Relaxed structures: AgAuSn

In AgAuSn, every Au atom was replaced by Ni, Pd or In. Each began in the structure of AgAuSn, and the atoms and the lattice relaxed within its symmetry.

AgAuSn (F-43m), relaxed in PBEsol (VASP):
{"group": "F-43m", "cell": {"a": 6.391}, "sites": [["Ag", "4a", 0, 0, 0], ["Au", "4c", 0.25, 0.25, 0.25], ["Sn", "4b", 0, 0, 0.5]]}

AgAuSn (F-43m), relaxed in WC (GPAW):
{"group": "F-43m", "cell": {"a": 6.409}, "sites": [["Ag", "4a", 0, 0, 0], ["Au", "4c", 0.25, 0.25, 0.25], ["Sn", "4b", 0, 0, 0.5]]}

AgAuSn (F-43m), relaxed in vdW-DF3-opt1 (Quantum ESPRESSO):
{"group": "F-43m", "cell": {"a": 6.42}, "sites": [["Ag", "4a", 0, 0, 0], ["Au", "4c", 0.25, 0.25, 0.25], ["Sn", "4b", 0, 0, 0.5]]}

AgAuSn (F-43m), relaxed in rSCAN (GPAW):
{"group": "F-43m", "cell": {"a": 6.459}, "sites": [["Ag", "4a", 0, 0, 0], ["Au", "4c", 0.25, 0.25, 0.25], ["Sn", "4b", 0, 0, 0.5]]}

AgAuSn (F-43m), relaxed in HSE06 (VASP):
{"group": "F-43m", "cell": {"a": 6.46}, "sites": [["Ag", "4a", 0, 0, 0], ["Au", "4c", 0.25, 0.25, 0.25], ["Sn", "4b", 0, 0, 0.5]]}

AgAuSn (F-43m), relaxed in LDA (SIESTA):
{"group": "F-43m", "cell": {"a": 6.351}, "sites": [["Ag", "4a", 0, 0, 0], ["Au", "4c", 0.25, 0.25, 0.25], ["Sn", "4b", 0, 0, 0.5]]}

AgNiSn (F-43m), relaxed in PBEsol (VASP):
{"group": "F-43m", "cell": {"a": 5.976}, "sites": [["Ag", "4a", 0, 0, 0], ["Ni", "4c", 0.25, 0.25, 0.25], ["Sn", "4b", 0, 0, 0.5]]}

AgNiSn (F-43m), relaxed in WC (GPAW):
{"group": "F-43m", "cell": {"a": 5.983}, "sites": [["Ag", "4a", 0, 0, 0], ["Ni", "4c", 0.25, 0.25, 0.25], ["Sn", "4b", 0, 0, 0.5]]}

AgNiSn (F-43m), relaxed in rSCAN (GPAW):
{"group": "F-43m", "cell": {"a": 6.018}, "sites": [["Ag", "4a", 0, 0, 0], ["Ni", "4c", 0.25, 0.25, 0.25], ["Sn", "4b", 0, 0, 0.5]]}

AgNiSn (F-43m), relaxed in LDA (SIESTA):
{"group": "F-43m", "cell": {"a": 5.919}, "sites": [["Ag", "4a", 0, 0, 0], ["Ni", "4c", 0.25, 0.25, 0.25], ["Sn", "4b", 0, 0, 0.5]]}

AgPdSn (F-43m), relaxed in PBEsol (VASP):
{"group": "F-43m", "cell": {"a": 6.224}, "sites": [["Ag", "4a", 0, 0, 0], ["Pd", "4c", 0.25, 0.25, 0.25], ["Sn", "4b", 0, 0, 0.5]]}

AgPdSn (F-43m), relaxed in WC (GPAW):
{"group": "F-43m", "cell": {"a": 6.233}, "sites": [["Ag", "4a", 0, 0, 0], ["Pd", "4c", 0.25, 0.25, 0.25], ["Sn", "4b", 0, 0, 0.5]]}

AgPdSn (F-43m), relaxed in rSCAN (GPAW):
{"group": "F-43m", "cell": {"a": 6.279}, "sites": [["Ag", "4a", 0, 0, 0], ["Pd", "4c", 0.25, 0.25, 0.25], ["Sn", "4b", 0, 0, 0.5]]}

AgPdSn (F-43m), relaxed in LDA (SIESTA):
{"group": "F-43m", "cell": {"a": 6.186}, "sites": [["Ag", "4a", 0, 0, 0], ["Pd", "4c", 0.25, 0.25, 0.25], ["Sn", "4b", 0, 0, 0.5]]}

AgInSn (F-43m), unstable to distortion according to a learned potential, relaxed in r2SCAN (VASP):
{"group": "F-43m", "cell": {"a": 6.77}, "sites": [["Ag", "4a", 0, 0, 0], ["In", "4c", 0.25, 0.25, 0.25], ["Sn", "4b", 0, 0, 0.5]]}

AgInSn (F-43m), unstable to distortion according to a learned potential, relaxed in PBEsol (VASP):
{"group": "F-43m", "cell": {"a": 6.705}, "sites": [["Ag", "4a", 0, 0, 0], ["In", "4c", 0.25, 0.25, 0.25], ["Sn", "4b", 0, 0, 0.5]]}

AgInSn (F-43m), unstable to distortion according to a learned potential, relaxed in WC (GPAW):
{"group": "F-43m", "cell": {"a": 6.702}, "sites": [["Ag", "4a", 0, 0, 0], ["In", "4c", 0.25, 0.25, 0.25], ["Sn", "4b", 0, 0, 0.5]]}

AgInSn (F-43m), unstable to distortion according to a learned potential, relaxed in vdW-DF3-opt1 (Quantum ESPRESSO):
{"group": "F-43m", "cell": {"a": 6.712}, "sites": [["Ag", "4a", 0, 0, 0], ["In", "4c", 0.25, 0.25, 0.25], ["Sn", "4b", 0, 0, 0.5]]}

AgInSn (F-43m), unstable to distortion according to a learned potential, relaxed in rSCAN (GPAW):
{"group": "F-43m", "cell": {"a": 6.766}, "sites": [["Ag", "4a", 0, 0, 0], ["In", "4c", 0.25, 0.25, 0.25], ["Sn", "4b", 0, 0, 0.5]]}

AgInSn (F-43m), unstable to distortion according to a learned potential, relaxed in HSE06 (VASP):
{"group": "F-43m", "cell": {"a": 6.786}, "sites": [["Ag", "4a", 0, 0, 0], ["In", "4c", 0.25, 0.25, 0.25], ["Sn", "4b", 0, 0, 0.5]]}

AgInSn (F-43m), unstable to distortion according to a learned potential, relaxed in LDA (SIESTA):
{"group": "F-43m", "cell": {"a": 6.641}, "sites": [["Ag", "4a", 0, 0, 0], ["In", "4c", 0.25, 0.25, 0.25], ["Sn", "4b", 0, 0, 0.5]]}

AgPdSn (F-43m), held on the lattice of AgAuSn, relaxed in r2SCAN (VASP):
{"group": "F-43m", "cell": {"a": 6.451}, "sites": [["Ag", "4a", 0, 0, 0], ["Pd", "4c", 0.25, 0.25, 0.25], ["Sn", "4b", 0, 0, 0.5]]}

AgPdSn (F-43m), held on the lattice of AgAuSn, relaxed in PBEsol (VASP):
{"group": "F-43m", "cell": {"a": 6.391}, "sites": [["Ag", "4a", 0, 0, 0], ["Pd", "4c", 0.25, 0.25, 0.25], ["Sn", "4b", 0, 0, 0.5]]}

AgPdSn (F-43m), held on the lattice of AgAuSn, relaxed in WC (GPAW):
{"group": "F-43m", "cell": {"a": 6.409}, "sites": [["Ag", "4a", 0, 0, 0], ["Pd", "4c", 0.25, 0.25, 0.25], ["Sn", "4b", 0, 0, 0.5]]}

AgPdSn (F-43m), held on the lattice of AgAuSn, relaxed in rSCAN (GPAW):
{"group": "F-43m", "cell": {"a": 6.459}, "sites": [["Ag", "4a", 0, 0, 0], ["Pd", "4c", 0.25, 0.25, 0.25], ["Sn", "4b", 0, 0, 0.5]]}

AgPdSn (F-43m), held on the lattice of AgAuSn, relaxed in LDA (SIESTA):
{"group": "F-43m", "cell": {"a": 6.351}, "sites": [["Ag", "4a", 0, 0, 0], ["Pd", "4c", 0.25, 0.25, 0.25], ["Sn", "4b", 0, 0, 0.5]]}
